Relaxed structures from a DFT study of interstitial Mg in Ta3N5 (Cmcm)

They can include metastable forms and reference structures, such as a clean host or a free molecule. Learned potentials proposed many of the starting structures, and made any amorphous part.

A periodic cell (MgN50Ta30, charge +2), relaxed in r2SCAN:
81
Lattice="0 -10.2616 0 0 0 10.2984 -9.6807 -5.1308 0" pbc="T T T"
Ta -7.748 -11.662 0.605
Ta -3.865 -11.643 0.605
Ta -5.79 -6.536 0.576
Ta -1.949 -6.51 0.61
Ta -0.021 -1.412 0.582
N -5.81 -12.256 0.758
N -7.748 -7.064 0.82
N -3.877 -7.112 0.756
N -0.011 -7.121 0.767
N -1.944 -1.976 0.756
N -9.487 -14.935 1.25
N -7.746 -9.806 1.205
N -3.879 -9.795 1.215
N -1.946 -4.661 1.215
N -6.014 -4.672 1.251
Ta -5.784 -13.325 2.57
N -7.752 -12.725 2.572
Ta -7.76 -8.328 2.571
Ta -3.911 -8.271 2.569
Ta -0.055 -8.194 2.568
N -5.824 -7.595 2.571
N -1.968 -7.576 2.57
Mg -7.75 -5.199 2.573
Ta -1.937 -3.137 2.57
N -3.861 -2.453 2.571
N -0.003 -2.459 2.571
N -9.477 -14.937 3.895
N -7.74 -9.806 3.943
N -3.871 -9.795 3.928
N -6.023 -4.673 3.893
N -1.937 -4.662 3.927
N -7.749 -7.068 4.325
N -5.812 -12.257 4.382
N -3.877 -7.112 4.381
N -0.013 -7.126 4.373
N -1.946 -1.979 4.384
Ta -7.751 -11.662 4.54
Ta -3.868 -11.643 4.537
Ta -1.952 -6.51 4.537
Ta -5.792 -6.538 4.567
Ta -0.024 -1.412 4.561
Ta -9.676 -14.037 5.769
Ta -7.746 -8.918 5.774
Ta -3.867 -8.916 5.768
Ta -5.818 -3.768 5.77
Ta -1.941 -3.784 5.77
N -7.746 -13.418 5.911
N -9.672 -8.29 5.896
N -5.813 -8.29 5.899
N -1.929 -8.312 5.899
N -3.877 -3.186 5.901
N -7.756 -10.754 6.379
N -3.89 -10.765 6.374
N -5.748 -5.619 6.37
N -1.929 -5.633 6.375
N -0.065 -0.491 6.37
N -9.673 -13.002 7.721
N -5.811 -13.004 7.72
Ta -7.738 -12.296 7.722
Ta -3.86 -12.304 7.72
N -3.866 -7.856 7.721
N -7.739 -7.825 7.722
Ta -9.677 -7.156 7.721
Ta -5.787 -7.156 7.72
Ta -1.927 -7.171 7.721
N -1.932 -2.723 7.72
N -7.748 -10.752 9.062
N -3.882 -10.765 9.063
N -5.755 -5.619 9.068
N -1.923 -5.633 9.065
N -0.052 -0.49 9.068
N -7.747 -13.419 9.536
N -9.673 -8.291 9.546
N -5.814 -8.291 9.545
N -1.931 -8.315 9.546
N -3.878 -3.185 9.542
Ta -7.747 -8.916 9.666
Ta -3.869 -8.916 9.67
Ta 0 -8.906 9.669
Ta -5.82 -3.768 9.668
Ta -1.944 -3.783 9.669

A periodic cell (MgN100Ta60, charge +2), relaxed in r2SCAN:
161
Lattice="5.8084 -5.1308 10.2984 5.8084 -5.1308 -10.2984 13.553 5.1308 0" pbc="T T T"
Ta 15.484 -1.36 -9.678
N 13.556 -1.966 -9.541
N 6.007 -4.652 -9.04
Mg 7.744 -5.157 -7.722
Ta 13.575 -3.112 -7.724
Ta 9.721 -3.036 -7.725
N 11.643 -2.426 -7.724
N 15.495 -2.423 -7.724
N 6.01 -4.652 -6.407
N 9.477 -4.652 -6.406
N 13.565 -4.642 -6.373
N 15.475 0.493 -6.373
N 21.3 -1.905 -5.974
N 9.687 -1.966 -5.918
N 13.556 -1.966 -5.907
N 17.418 -1.956 -5.914
Ta 7.742 -1.358 -5.762
Ta 11.634 -1.353 -5.758
Ta 15.483 -1.359 -5.769
Ta 9.707 -6.516 -5.73
Ta 19.337 -1.388 -5.731
Ta 13.555 -3.759 -4.53
Ta 17.422 -3.764 -4.528
Ta 5.816 -3.749 -4.527
Ta 9.675 -3.746 -4.523
Ta 15.487 1.375 -4.53
N 3.875 -3.157 -4.397
N 11.613 -3.16 -4.401
N 15.494 -3.158 -4.39
N 7.743 -3.146 -4.388
N 19.372 -3.135 -4.403
N 13.55 1.981 -4.382
N 9.754 -5.598 -3.923
N 13.561 -5.61 -3.921
N 7.745 -0.479 -3.928
N 11.618 -0.478 -3.922
N 15.485 -0.476 -3.926
N 19.293 -0.466 -3.926
N 11.618 -7.842 -2.563
Ta 9.687 -7.139 -2.561
Ta 13.557 -7.141 -2.578
N 5.81 -2.711 -2.585
N 9.679 -2.709 -2.586
N 13.552 -2.697 -2.579
N 17.428 -2.7 -2.579
N 21.302 -2.684 -2.577
Ta 3.879 -2.008 -2.588
Ta 7.748 -2.011 -2.571
Ta 11.624 -2.015 -2.577
Ta 15.493 -2.014 -2.587
Ta 19.36 -2.008 -2.564
N 11.62 2.431 -2.57
N 15.493 2.446 -2.572
Ta 13.551 3.123 -2.585
N 9.672 -5.608 -1.227
N 13.555 -5.61 -1.221
N 17.428 -5.609 -1.227
N 21.294 -5.607 -1.223
N 3.945 -0.467 -1.226
N 7.754 -0.48 -1.227
N 11.623 -0.479 -1.229
N 15.492 -0.469 -1.239
N 19.362 -0.473 -1.23
N 9.682 -8.288 -0.752
N 13.551 -8.276 -0.76
N 7.744 -3.155 -0.761
N 11.616 -3.155 -0.765
N 19.358 -3.15 -0.767
N 15.488 -3.143 -0.765
N 9.685 1.972 -0.758
N 3.868 -3.134 -0.747
N 13.563 1.995 -0.746
Ta 11.624 -8.879 -0.623
Ta 5.817 -3.757 -0.619
Ta 9.681 -3.753 -0.617
Ta 13.55 -3.754 -0.621
Ta 17.424 -3.755 -0.622
Ta 21.294 -3.755 -0.619
Ta 7.745 1.372 -0.619
Ta 11.613 1.367 -0.621
Ta 15.491 1.362 -0.629
Ta 9.656 -6.485 0.612
Ta 13.552 -6.489 0.613
Ta 17.444 -6.484 0.61
Ta 3.9 -1.386 0.582
Ta 7.758 -1.361 0.622
Ta 11.619 -1.365 0.619
Ta 15.487 -1.377 0.608
Ta 19.353 -1.362 0.618
Ta 13.529 3.743 0.582
N 11.605 -7.095 0.77
N 15.497 -7.096 0.768
N 5.821 -1.955 0.765
N 9.687 -1.971 0.758
N 13.553 -1.973 0.758
N 17.42 -1.969 0.756
N 21.286 -1.963 0.758
N 11.61 3.175 0.764
N 15.492 3.228 0.827
N 5.804 -4.639 1.22
N 9.673 -4.641 1.224
N 13.551 -4.645 1.227
N 17.425 -4.639 1.225
N 21.282 -4.638 1.224
N 7.756 0.489 1.224
N 11.62 0.489 1.221
N 15.489 0.484 1.207
N 3.671 0.479 1.257
Ta 11.57 -8.166 2.573
N 9.648 -7.556 2.575
N 13.552 -7.585 2.574
Ta 5.806 -3.111 2.574
Ta 9.678 -3.106 2.575
Ta 13.546 -3.108 2.575
Ta 17.415 -3.108 2.575
Ta 21.265 -3.108 2.574
N 3.874 -2.439 2.575
N 7.748 -2.423 2.575
N 11.617 -2.421 2.575
N 15.485 -2.415 2.575
N 19.348 -2.413 2.575
Ta 11.621 2.015 2.574
Ta 15.49 1.96 2.575
N 13.555 2.692 2.575
N 5.805 -4.639 3.93
N 9.675 -4.641 3.926
N 13.552 -4.646 3.922
N 17.426 -4.639 3.925
N 11.62 0.488 3.929
N 15.49 0.483 3.943
N 11.605 -7.096 4.379
N 5.82 -1.955 4.384
N 9.686 -1.971 4.391
N 13.552 -1.973 4.392
N 17.42 -1.969 4.393
N 21.286 -1.963 4.392
Ta 9.656 -6.485 4.538
Ta 7.756 -1.361 4.528
Ta 11.618 -1.365 4.532
Ta 15.486 -1.378 4.543
Ta 19.352 -1.362 4.532
Ta 5.818 -3.758 5.768
Ta 9.682 -3.754 5.766
Ta 13.552 -3.755 5.77
Ta 17.425 -3.756 5.771
Ta 15.492 1.362 5.777
N 7.745 -3.155 5.911
N 11.617 -3.155 5.915
N 3.869 -3.134 5.898
N 15.489 -3.144 5.915
N 9.671 -5.608 6.377
N 11.622 -0.479 6.379
N 15.491 -0.469 6.389
N 19.361 -0.473 6.379
N 9.679 -2.709 7.736
N 13.552 -2.697 7.729
Ta 11.623 -2.015 7.727
Ta 15.493 -2.014 7.737
N 19.295 -0.466 9.075
N 11.613 -3.16 9.55
Ta 9.674 -3.746 9.672

A periodic cell (MgN50Ta30, charge +2), relaxed in HSE06:
81
Lattice="0 -10.2616 0 0 0 10.2984 -9.6807 -5.1308 0" pbc="T T T"
Ta -7.746 -11.662 0.605
Ta -3.862 -11.645 0.603
Ta -5.787 -6.545 0.575
Ta -1.949 -6.513 0.607
Ta -0.022 -1.418 0.58
N -5.808 -12.264 0.765
N -7.748 -7.07 0.826
N -3.876 -7.121 0.76
N -0.01 -7.13 0.772
N -1.943 -1.988 0.76
N -9.489 -14.941 1.248
N -7.748 -9.803 1.198
N -3.876 -9.797 1.208
N -6.011 -4.678 1.249
N -1.949 -4.663 1.208
N -7.749 -12.734 2.571
Ta -7.757 -8.331 2.57
Ta -3.907 -8.277 2.569
Ta -0.059 -8.197 2.568
N -5.818 -7.597 2.571
N -1.964 -7.579 2.569
Mg -7.748 -5.196 2.573
Ta -5.778 -3.067 2.57
Ta -1.935 -3.145 2.571
N -3.858 -2.455 2.571
N -0.003 -2.466 2.571
N -9.479 -14.942 3.896
N -7.741 -9.804 3.948
N -3.869 -9.796 3.935
N -6.017 -4.679 3.895
N -1.94 -4.665 3.936
N -7.749 -7.074 4.318
N -5.808 -12.266 4.376
N -3.877 -7.122 4.379
N -0.011 -7.134 4.369
N -1.944 -1.989 4.381
Ta -7.748 -11.663 4.54
Ta -3.863 -11.643 4.541
Ta -1.952 -6.515 4.538
Ta -5.79 -6.545 4.569
Ta -0.024 -1.417 4.564
Ta -9.676 -14.032 5.764
Ta -7.747 -8.917 5.772
Ta -3.867 -8.915 5.766
Ta -5.821 -3.765 5.766
Ta -1.946 -3.782 5.768
N -7.747 -13.407 5.914
N -9.674 -8.281 5.901
N -5.815 -8.281 5.903
N -1.929 -8.305 5.902
N -3.88 -3.176 5.904
N -7.755 -10.751 6.371
N -3.888 -10.763 6.369
N -5.75 -5.617 6.36
N -1.93 -5.632 6.367
N -0.063 -0.488 6.359
N -9.676 -13.001 7.722
N -5.815 -13.001 7.721
Ta -7.74 -12.289 7.722
Ta -3.862 -12.298 7.721
N -3.87 -7.852 7.721
N -7.744 -7.82 7.722
Ta -1.93 -7.166 7.721
Ta -5.79 -7.148 7.721
N -1.936 -2.72 7.721
Ta 0 -2.017 7.722
N -3.881 -10.763 9.071
N -7.747 -10.75 9.07
N -5.756 -5.617 9.08
N -1.924 -5.633 9.072
N -0.051 -0.487 9.08
N -7.748 -13.406 9.532
N -9.675 -8.281 9.542
N -5.817 -8.281 9.54
N -1.93 -8.306 9.542
N -3.881 -3.176 9.539
Ta -9.679 -14.031 9.672
Ta -7.748 -8.915 9.666
Ta -3.87 -8.913 9.672
Ta -5.823 -3.765 9.671
Ta -1.949 -3.783 9.67

A periodic cell (MgN50Ta30, charge +1, net moment 1 μB), relaxed in HSE06:
81
Lattice="0 -10.2616 0 0 0 10.2984 -9.6807 -5.1308 0" pbc="T T T"
Ta -7.744 -11.673 0.603
Ta -3.864 -11.651 0.609
Ta -5.785 -6.541 0.572
Ta -1.946 -6.51 0.608
Ta -0.024 -1.42 0.575
N -5.806 -12.259 0.773
N -7.745 -7.063 0.837
N -3.878 -7.123 0.758
N -0.015 -7.13 0.768
N -1.937 -1.983 0.765
N -9.491 -14.939 1.25
N -7.749 -9.807 1.198
N -3.873 -9.798 1.211
N -6.01 -4.675 1.25
N -1.94 -4.662 1.205
Ta -5.782 -13.323 2.572
N -7.752 -12.733 2.572
Ta -7.756 -8.329 2.571
Ta -3.902 -8.274 2.572
Ta -0.056 -8.197 2.567
N -9.679 -7.597 2.574
N -5.815 -7.596 2.571
N -1.967 -7.579 2.57
Mg -7.748 -5.203 2.57
Ta -1.933 -3.144 2.569
N -3.852 -2.458 2.571
N -9.479 -14.942 3.893
N -3.877 -9.797 3.935
N -6.019 -4.676 3.895
N -1.938 -4.665 3.934
N -7.758 -9.807 3.95
N -7.746 -7.071 4.314
N -5.805 -12.259 4.374
N -3.877 -7.121 4.383
N -0.016 -7.136 4.374
N -1.938 -1.984 4.374
Ta -7.748 -11.671 4.541
Ta -3.865 -11.649 4.537
Ta -1.945 -6.513 4.536
Ta -5.783 -6.541 4.568
Ta -0.02 -1.421 4.568
Ta -9.673 -14.025 5.76
Ta -7.75 -8.921 5.776
Ta -3.869 -8.915 5.769
Ta -5.816 -3.757 5.776
Ta -1.951 -3.777 5.77
N -7.753 -13.407 5.91
N -9.668 -8.28 5.892
N -5.818 -8.277 5.899
N -1.937 -8.309 5.905
N -3.876 -3.177 5.887
N -7.74 -10.755 6.374
N -3.884 -10.767 6.368
N -5.748 -5.613 6.361
N -1.928 -5.632 6.367
N -0.056 -0.487 6.36
N -5.818 -13.005 7.719
Ta -7.737 -12.301 7.723
Ta -3.865 -12.306 7.723
N -3.878 -7.859 7.72
N -0.003 -7.872 7.719
N -7.744 -7.822 7.723
Ta -1.933 -7.17 7.718
Ta -5.799 -7.149 7.724
N -1.928 -2.726 7.719
Ta -0.005 -2.021 7.718
N -7.751 -10.753 9.069
N -3.886 -10.768 9.071
N -5.755 -5.612 9.079
N -1.932 -5.632 9.07
N -0.053 -0.485 9.078
N -7.753 -13.404 9.532
N -5.819 -8.281 9.54
N -1.937 -8.308 9.535
N -9.667 -8.277 9.551
N -3.878 -3.175 9.552
Ta -9.676 -14.023 9.67
Ta -7.753 -8.918 9.671
Ta -3.869 -8.913 9.675
Ta -5.819 -3.752 9.672
Ta -1.953 -3.776 9.657

A periodic cell (MgN50Ta30, charge +2), relaxed in DD-RSH-CAM:
81
Lattice="0 -10.2616 0 0 0 10.2984 -9.6807 -5.1308 0" pbc="T T T"
Ta -7.746 -11.662 0.606
Ta -3.862 -11.646 0.604
Ta -5.787 -6.545 0.576
Ta -1.949 -6.513 0.608
Ta -0.022 -1.418 0.582
N -5.808 -12.265 0.766
N -7.748 -7.07 0.827
N -3.876 -7.122 0.761
N -0.01 -7.131 0.773
N -1.943 -1.988 0.761
N -9.488 -14.942 1.248
N -7.748 -9.803 1.197
N -3.876 -9.798 1.207
N -6.011 -4.68 1.249
N -1.949 -4.664 1.207
N -7.749 -12.736 2.571
Ta -7.758 -8.332 2.57
Ta -3.907 -8.28 2.569
Ta -0.059 -8.199 2.568
N -5.818 -7.6 2.571
N -1.964 -7.581 2.569
Mg -7.749 -5.195 2.573
Ta -5.778 -3.069 2.57
Ta -1.936 -3.147 2.571
N -3.859 -2.457 2.571
N -0.003 -2.469 2.571
N -9.478 -14.943 3.895
N -7.741 -9.805 3.949
N -3.868 -9.797 3.936
N -6.017 -4.68 3.895
N -1.94 -4.666 3.937
N -7.749 -7.074 4.317
N -5.808 -12.266 4.375
N -3.877 -7.123 4.377
N -0.011 -7.135 4.367
N -1.944 -1.99 4.379
Ta -7.748 -11.663 4.539
Ta -3.863 -11.644 4.54
Ta -1.952 -6.515 4.537
Ta -5.789 -6.545 4.568
Ta -0.024 -1.417 4.562
Ta -9.676 -14.033 5.764
Ta -7.747 -8.917 5.774
Ta -3.867 -8.914 5.768
Ta -5.821 -3.765 5.767
Ta -1.946 -3.782 5.769
N -7.747 -13.405 5.914
N -9.673 -8.28 5.902
N -5.815 -8.28 5.904
N -1.928 -8.304 5.903
N -3.88 -3.175 5.905
N -7.755 -10.751 6.371
N -3.888 -10.762 6.368
N -5.75 -5.616 6.359
N -1.93 -5.631 6.366
N -0.064 -0.487 6.358
N -9.676 -13 7.722
N -5.815 -13 7.721
Ta -7.739 -12.287 7.722
Ta -3.862 -12.295 7.721
N -7.744 -7.818 7.722
N -3.87 -7.85 7.721
Ta -1.929 -7.163 7.721
Ta -9.68 -7.145 7.722
Ta -5.79 -7.146 7.721
N -1.936 -2.718 7.721
N -3.881 -10.762 9.072
N -7.747 -10.749 9.07
N -5.756 -5.616 9.081
N -1.924 -5.632 9.072
N -0.051 -0.487 9.081
N -7.748 -13.405 9.531
N -9.675 -8.28 9.541
N -5.817 -8.28 9.539
N -1.93 -8.306 9.541
N -3.881 -3.175 9.538
Ta -9.68 -14.031 9.672
Ta -7.748 -8.915 9.664
Ta -3.87 -8.912 9.671
Ta -5.823 -3.765 9.671
Ta -1.949 -3.783 9.669

A periodic cell (MgN50Ta30, charge +1, net moment 1 μB), relaxed in DD-RSH-CAM:
81
Lattice="0 -10.2616 0 0 0 10.2984 -9.6807 -5.1308 0" pbc="T T T"
Ta -7.744 -11.672 0.604
Ta -3.864 -11.651 0.61
Ta -5.785 -6.542 0.573
Ta -1.945 -6.511 0.61
Ta -0.024 -1.42 0.576
N -5.806 -12.259 0.774
N -7.745 -7.063 0.839
N -3.878 -7.124 0.759
N -0.015 -7.131 0.77
N -1.938 -1.984 0.766
N -7.749 -9.807 1.198
N -3.873 -9.799 1.21
N -1.94 -4.663 1.205
N -9.49 -14.94 1.25
N -6.011 -4.677 1.25
Ta -5.782 -13.325 2.572
N -7.751 -12.735 2.573
Ta -7.756 -8.33 2.571
Ta -3.902 -8.277 2.572
Ta -0.057 -8.199 2.566
N -9.68 -7.599 2.574
N -5.815 -7.598 2.57
N -1.966 -7.581 2.57
Mg -7.748 -5.203 2.57
Ta -1.934 -3.147 2.569
N -3.853 -2.461 2.571
N -9.478 -14.944 3.893
N -3.877 -9.798 3.935
N -6.02 -4.678 3.894
N -1.938 -4.666 3.935
N -7.758 -9.807 3.951
N -7.746 -7.071 4.313
N -5.805 -12.26 4.373
N -3.877 -7.122 4.381
N -0.015 -7.137 4.372
N -1.938 -1.984 4.373
Ta -7.748 -11.671 4.54
Ta -3.865 -11.649 4.536
Ta -1.945 -6.513 4.535
Ta -5.783 -6.541 4.567
Ta -0.02 -1.422 4.566
Ta -9.673 -14.025 5.76
Ta -7.75 -8.921 5.777
Ta -3.869 -8.914 5.77
Ta -5.816 -3.757 5.776
Ta -1.952 -3.777 5.771
N -7.753 -13.406 5.911
N -9.668 -8.278 5.894
N -5.818 -8.276 5.9
N -1.937 -8.308 5.907
N -3.876 -3.175 5.89
N -7.74 -10.754 6.374
N -3.884 -10.766 6.367
N -5.748 -5.613 6.36
N -1.928 -5.631 6.366
N -0.057 -0.486 6.359
N -5.818 -13.004 7.72
Ta -7.737 -12.299 7.724
Ta -3.865 -12.302 7.723
N -3.877 -7.857 7.72
N -0.002 -7.871 7.719
N -7.744 -7.82 7.723
Ta -1.932 -7.167 7.718
Ta -5.799 -7.146 7.724
N -1.928 -2.724 7.719
Ta -0.005 -2.018 7.718
N -7.751 -10.753 9.069
N -3.885 -10.766 9.072
N -5.755 -5.612 9.079
N -1.932 -5.631 9.07
N -0.053 -0.484 9.079
N -7.752 -13.403 9.531
N -9.667 -8.276 9.55
N -5.819 -8.28 9.538
N -1.937 -8.307 9.534
N -3.878 -3.175 9.55
Ta -9.676 -14.024 9.669
Ta -7.753 -8.918 9.67
Ta -3.869 -8.912 9.674
Ta -5.82 -3.753 9.673
Ta -1.953 -3.776 9.656
